Orthorhombic SrAuP from first principles

The starting structure is a calculated one from the Alexandria database (agm003133131).

The geometry is from r2SCAN (our DFT code, 500 eV cutoff) under symmetry constraints. Values from PBEsol (our DFT code) and the machine-learned potential PET-OMat-S follow a separate relaxation.

Computing times, on virtual CPUs of a shared Intel Xeon server
Method | k-points | One run
r2SCAN (our DFT code) | 9×9×9 | 2.7 min on 1 CPU
r2SCAN (VASP) | 9×9×9 | not given
PBEsol (our DFT code) | 9×9×9 | 1.7 min on 1 CPU
r2SCAN+SOC (our DFT code) | 9×9×9 | 3.5 min on 2 CPUs
HSE06 (our DFT code) | 9×9×9 | 72 s on 12 CPUs
PET-OMat-S | n/a | under 1 s on 1 CPU
One run is the wall time to compute the 6-atom cell from scratch, at fixed geometry with those k-points, plus any analysis of its bands, orbitals and charges, which differs between methods.

The formation energy's elemental references include orthorhombic P. The density of states is a broadened average over interpolated bands, and can be 20% or more from the value at the Fermi level itself.

The crystal is orthorhombic, Immm (No. 71), with a = 4.335 Å, b = 7.527 Å, c = 8.525 Å. Its sites are P 4h (1/2, 0.153, 0); Sr 4i (0, 0, 0.259); Au 4g (0, 0.317, 0).

Property | Method and value
Formation energy (eV/atom) | r2SCAN gives −0.967, PBEsol gives −0.877, PET-OMat-S gives −0.855
Volume per atom (Å³) | r2SCAN gives 23.18, PBEsol gives 22.49, PET-OMat-S gives 23.77
Bulk modulus (GPa) | PBEsol gives 72, PET-OMat-S gives 65
Density of states at E_F (states/eV per atom) | r2SCAN gives 0.06, PBEsol gives 0.11
Shear modulus (GPa) | PBEsol gives 40, PET-OMat-S gives 32
Debye temperature from elasticity (K) | PBEsol gives 265, PET-OMat-S gives 242
Highest phonon at Γ (cm⁻¹) | PBEsol gives 348, PET-OMat-S gives 346

It has no band gap in r2SCAN.

At 0 K, PBEsol finds no imaginary vibration at the zone centre.